Tetragonal CaMg2Cd2 from first principles

CaMg2Cd2 was modelled from CaMg2Zn2 (I4/mmm) by replacing Zn by Cd.

How was it computed?
We optimised the atoms and lattice with plane-wave r2SCAN in our DFT code, keeping the symmetry. For comparison we relaxed it with the hybrid HSE06 (our DFT code) and PBEsol (our DFT code).

Computing times, on virtual CPUs of a shared AMD EPYC server
Method | k-points | One run
r2SCAN (our DFT code) | 8×8×8 | 40 s on 1 CPU
r2SCAN (VASP) | 8×8×8 | not given
PBEsol (our DFT code) | 8×8×8 | 26 s on 1 CPU
LAK (VASP) | 8×8×8 | not given
TM (VASP) | 8×8×8 | not given
HSE06 (our DFT code) | 7×7×7 | 27 s on 6 CPUs
HSE12s (our DFT code) | 7×7×7 | 30 s on 6 CPUs
One run is the wall time to compute the 5-atom cell from scratch, at fixed geometry with those k-points, plus any analysis of its bands, orbitals and charges, which differs between methods.

A machine-learned potential finds that this structure, once disturbed, distorts and gains at least 26 meV per atom. HSE06 tends to make a metal's bands too wide and its moments too large, so a GGA is often nearer to measurement. The density of states is a broadened average over interpolated bands, and can be 20% or more from the value at the Fermi level itself.

Where are the atoms?
The crystal is tetragonal (I4/mmm). Its primitive cell in JSON:
{"lattice_angstrom": [[0.0, -4.4132, 0.0], [-4.4132, 0.0, 0.0], [2.2066, -2.2066, -6.5718]], "species": ["Mg", "Mg", "Ca", "Cd", "Cd"], "fractional": [[0.75, 0.75, 0.5], [0.25, 0.25, 0.5], [0.0, 0.0, 0.0], [0.3949, 0.6051, 0.2102], [0.6051, 0.3949, 0.7898]]}

What does the calculation predict?
Property | Method and value
Formation energy (eV/atom) | r2SCAN gives −0.190, HSE06 gives −0.169, PBEsol gives −0.183
Volume per atom (Å³) | r2SCAN gives 25.60, HSE06 gives 26.31, PBEsol gives 25.00
Density of states at E_F (states/eV per atom) | r2SCAN gives 0.53, HSE06 gives 0.50, PBEsol gives 0.56
Highest phonon at Γ (cm⁻¹) | r2SCAN gives 247, HSE06 gives 237, PBEsol gives 250

It has no band gap in r2SCAN. It has none in HSE06 or HSE12s either.

What is known of its stability?
At 0 K, r2SCAN finds no imaginary vibration at the zone centre, though PBEsol finds it unstable against strain.